Computed properties of InGa5Al4P6Sb4 (C2)

This crystal was built from In3Al2As3Sb2 (Imm2; itself made from InAs by substitution) by replacing As by P, then replacing 83.3% of the In by Ga in an ordered pattern.

Method
Structure relaxed by HSE06 in the program VASP. Relaxed separately: r2SCAN (VASP).

Computing times, on virtual CPUs of a shared Intel Xeon server
Method | k-points | One run
HSE06 (VASP) | 2×2×2 | 8.3 min on 16 CPUs
r2SCAN (VASP) | 4×4×4 | 3.2 min on 12 CPUs
N12-SX (VASP) | 2×2×2 | 5.6 min on 16 CPUs
One run is the wall time to compute the 20-atom cell from scratch, at fixed geometry with those k-points, plus any analysis of its bands, orbitals and charges, which differs between methods. Semilocal runs correct the energies, forces and stresses of HSE06 (VASP) for a coarse k-mesh, and a single run's time leaves them out.

Spin-orbit coupling is left out of the properties listed below, though the crystal holds Sb. The formation energy's elemental references include orthorhombic P. The HSE06 k-mesh is coarse, which can put its gap about 0.1 eV off.

Properties
Band gap (eV): HSE06 gives 1.42, r2SCAN gives 1.01
Formation energy (eV/atom): HSE06 gives −0.379, r2SCAN gives −0.378
Volume per atom (Å³): HSE06 gives 24.12, r2SCAN gives 24.14

In HSE06 the gap is nearly direct in this ordered cell; the valence edge is mainly Sb p. PBEsol in the program VASP disagrees on the formation energy, giving −0.247 eV/atom.

Stability
At 0 K, the machine-learned potential SevenNet-0+D3(BJ) finds no imaginary vibration in a supercell of 80 atoms.

Structure
The crystal is monoclinic (C2). Its primitive cell in extended XYZ format, in Å:
20
Lattice="-4.0881 4.0893 0 -4.0879 -4.089 0 2.0439 2.0445 14.4273" pbc="T T T"
Al -4.088 2.045 7.166
Al 0 2.045 7.218
Al -4.088 2.045 1.364
Al -4.088 -2.044 1.367
P -0.096 0.001 0.098
P -3.992 0 0.098
P -0.001 0.094 11.725
P -4.087 -0.093 11.725
P -2.046 2.066 2.647
P -6.13 2.023 2.647
In -4.088 2.045 13.127
Ga 0 2.045 13.123
Ga -2.044 4.089 10.434
Ga -2.044 0 10.429
Ga -6.132 0 3.971
Ga -2.044 0 3.935
Sb -2.07 2.048 8.818
Sb -6.106 2.042 8.818
Sb -0.009 0.014 5.568
Sb -4.079 -0.014 5.568